Computed properties of YNbS4 (P2/c)

YNbS4 was built from LaNbO4 (P2/c) by replacing O by S, then replacing La by Y.

We optimised the atoms and lattice with plane-wave HSE06 in our DFT code, keeping the symmetry. For comparison we relaxed it with r2SCAN (our DFT code), r2SCAN+SOC (our DFT code) and the machine-learned potential PET-MAD-S 1.6.

Computing times, on virtual CPUs of a shared AMD EPYC server
Method | k-points | One run
HSE06 (our DFT code) | 4×4×4 | 89 s on 2 CPUs
r2SCAN (our DFT code) | 4×4×4 | 59 s on 1 CPU
r2SCAN+SOC (our DFT code) | 4×4×4 | 79 s on 2 CPUs
OFR2 (VASP) | 4×4×4 | not given
sX-LDA (VASP) | 3×2×2 | not given
PET-MAD-S 1.6 | n/a | under 1 s on 1 CPU
One run is the wall time to compute the 12-atom cell from scratch, at fixed geometry with those k-points, plus any analysis of its bands, orbitals and charges, which differs between methods.

The formation energy's elemental references include the S8 molecule.

Monoclinic, P2/c (No. 13), with a = 6.236 Å, b = 6.601 Å, c = 6.486 Å, β = 103.6°
S 4g (0.235, 0.082, 0.127), 4g (0.737, 0.433, 0.009)
Nb 2f (1/2, 0.323, 1/4)
Y 2e (0, 0.249, 3/4)

Y has 8 S at 2.77 to 2.89 Å; Nb has 6 S at 2.30 to 2.54 Å.

At 0 K, HSE06 finds no imaginary vibration at the zone centre.

Property | Method and value
Band gap (eV) | HSE06 gives 1.46, r2SCAN gives 0.97, r2SCAN+SOC gives 0.97
Formation energy (eV/atom) | HSE06 gives −1.484, r2SCAN gives −1.580, r2SCAN+SOC gives −1.580, PET-MAD-S 1.6 gives −1.591
Volume per atom (Å³) | HSE06 gives 21.62, r2SCAN gives 21.84, r2SCAN+SOC gives 21.84, PET-MAD-S 1.6 gives 21.84
Bulk modulus (GPa) | PET-MAD-S 1.6 gives 79
Harmonic-mean electron mass (m_e) | r2SCAN gives 1.174
Shear modulus (GPa) | PET-MAD-S 1.6 gives 30
Debye temperature from elasticity (K) | PET-MAD-S 1.6 gives 332
Highest TO phonon at Γ (cm⁻¹) | HSE06 gives 440, r2SCAN gives 429, PET-MAD-S 1.6 gives 442

In HSE06 the gap is indirect.